Relaxed structures: HfV2WO10

In HfV2WO10, every V atom was replaced by Nb or Ta. Each began in the structure of HfV2WO10, and the atoms and the lattice relaxed within its symmetry.

HfV2WO10 (P4), relaxed in HSE06:
{"group": "P4", "cell": {"a": 6.842, "c": 4.02}, "sites": [["Hf", "1a", 0, 0, 0.2507], ["O", "1a", 0, 0, 0.7585], ["O", "1b", 0.5, 0.5, 0.2223], ["O", "4d", 0.0038, 0.3086, 0.2657], ["O", "4d", 0.2257, 0.5039, 0.7231], ["V", "2c", 0, 0.5, 0.5106], ["W", "1b", 0.5, 0.5, 0.7923]]}

HfV2WO10 (P4), relaxed in r2SCAN+rVV10:
{"group": "P4", "cell": {"a": 6.72, "c": 3.995}, "sites": [["Hf", "1a", 0, 0, 0.2406], ["O", "1a", 0, 0, 0.7486], ["O", "1b", 0.5, 0.5, 0.2367], ["O", "4d", 0.0469, 0.3094, 0.2589], ["O", "4d", 0.2239, 0.5465, 0.7297], ["V", "2c", 0, 0.5, 0.5095], ["W", "1b", 0.5, 0.5, 0.8005]]}

HfNb2WO10 (P4mm), relaxed in PBEsol:
{"group": "P4mm", "cell": {"a": 7.098, "c": 3.984}, "sites": [["Hf", "1a", 0, 0, 0.229], ["Nb", "2c", 0, 0.5, 0.5176], ["O", "1a", 0, 0, 0.7337], ["O", "1b", 0.5, 0.5, 0.2525], ["O", "4e", 0, 0.2991, 0.2417], ["O", "4f", 0.2359, 0.5, 0.7427], ["W", "1b", 0.5, 0.5, 0.8122]]}

HfNb2WO10 (P4mm), relaxed in r2SCAN:
{"group": "P4mm", "cell": {"a": 7.1, "c": 3.997}, "sites": [["Hf", "1a", 0, 0, 0.2282], ["Nb", "2c", 0, 0.5, 0.5176], ["O", "1a", 0, 0, 0.7338], ["O", "1b", 0.5, 0.5, 0.2504], ["O", "4e", 0, 0.2995, 0.242], ["O", "4f", 0.2364, 0.5, 0.7425], ["W", "1b", 0.5, 0.5, 0.8144]]}

HfNb2WO10 (P4mm), relaxed in r2SCAN+rVV10:
{"group": "P4mm", "cell": {"a": 7.077, "c": 3.981}, "sites": [["Hf", "1a", 0, 0, 0.2251], ["Nb", "2c", 0, 0.5, 0.5172], ["O", "1a", 0, 0, 0.7302], ["O", "1b", 0.5, 0.5, 0.2561], ["O", "4e", 0, 0.2998, 0.2384], ["O", "4f", 0.2359, 0.5, 0.7457], ["W", "1b", 0.5, 0.5, 0.8177]]}

HfTa2WO10 (P4mm), relaxed in PBEsol:
{"group": "P4mm", "cell": {"a": 7.099, "c": 3.98}, "sites": [["Hf", "1a", 0, 0, 0.2271], ["O", "1a", 0, 0, 0.7318], ["O", "1b", 0.5, 0.5, 0.2539], ["O", "4e", 0, 0.2994, 0.2396], ["O", "4f", 0.2363, 0.5, 0.7436], ["Ta", "2c", 0, 0.5, 0.5206], ["W", "1b", 0.5, 0.5, 0.8135]]}

HfTa2WO10 (P4mm), relaxed in r2SCAN:
{"group": "P4mm", "cell": {"a": 7.096, "c": 3.995}, "sites": [["Hf", "1a", 0, 0, 0.2265], ["O", "1a", 0, 0, 0.7323], ["O", "1b", 0.5, 0.5, 0.2512], ["O", "4e", 0, 0.2999, 0.2406], ["O", "4f", 0.2365, 0.5, 0.7428], ["Ta", "2c", 0, 0.5, 0.5205], ["W", "1b", 0.5, 0.5, 0.8152]]}

HfTa2WO10 (P4mm), relaxed in r2SCAN+rVV10:
{"group": "P4mm", "cell": {"a": 7.073, "c": 3.978}, "sites": [["Hf", "1a", 0, 0, 0.2236], ["O", "1a", 0, 0, 0.7288], ["O", "1b", 0.5, 0.5, 0.2568], ["O", "4e", 0, 0.3001, 0.237], ["O", "4f", 0.236, 0.5, 0.746], ["Ta", "2c", 0, 0.5, 0.5202], ["W", "1b", 0.5, 0.5, 0.8184]]}

HfTa2WO10 (P4), held on the lattice of HfV2WO10, relaxed in HSE06:
{"group": "P4", "cell": {"a": 6.844, "c": 4.02}, "sites": [["Hf", "1a", 0, 0, 0.2131], ["O", "1a", 0, 0, 0.7239], ["O", "1b", 0.5, 0.5, 0.2554], ["O", "4d", 0.0516, 0.3029, 0.2394], ["O", "4d", 0.2359, 0.5591, 0.7452], ["Ta", "2c", 0, 0.5, 0.5215], ["W", "1b", 0.5, 0.5, 0.8263]]}

HfTa2WO10 (P4), held on the lattice of HfV2WO10, relaxed in PBEsol:
{"group": "P4", "cell": {"a": 6.852, "c": 3.999}, "sites": [["Hf", "1a", 0, 0, 0.2135], ["O", "1a", 0, 0, 0.722], ["O", "1b", 0.5, 0.5, 0.2624], ["O", "4d", 0.0533, 0.3024, 0.2359], ["O", "4d", 0.2349, 0.5614, 0.7478], ["Ta", "2c", 0, 0.5, 0.5211], ["W", "1b", 0.5, 0.5, 0.8252]]}

HfTa2WO10 (P4), held on the lattice of HfV2WO10, relaxed in r2SCAN:
{"group": "P4", "cell": {"a": 6.848, "c": 4.012}, "sites": [["Hf", "1a", 0, 0, 0.2129], ["O", "1a", 0, 0, 0.7229], ["O", "1b", 0.5, 0.5, 0.2588], ["O", "4d", 0.0549, 0.303, 0.2378], ["O", "4d", 0.2353, 0.5634, 0.7463], ["Ta", "2c", 0, 0.5, 0.5216], ["W", "1b", 0.5, 0.5, 0.8258]]}

HfTa2WO10 (P4), held on the lattice of HfV2WO10, relaxed in r2SCAN+rVV10:
{"group": "P4", "cell": {"a": 6.72, "c": 3.995}, "sites": [["Hf", "1a", 0, 0, 0.2044], ["O", "1a", 0, 0, 0.7151], ["O", "1b", 0.5, 0.5, 0.2669], ["O", "4d", 0.068, 0.305, 0.234], ["O", "4d", 0.2347, 0.5793, 0.7498], ["Ta", "2c", 0, 0.5, 0.523], ["W", "1b", 0.5, 0.5, 0.8321]]}
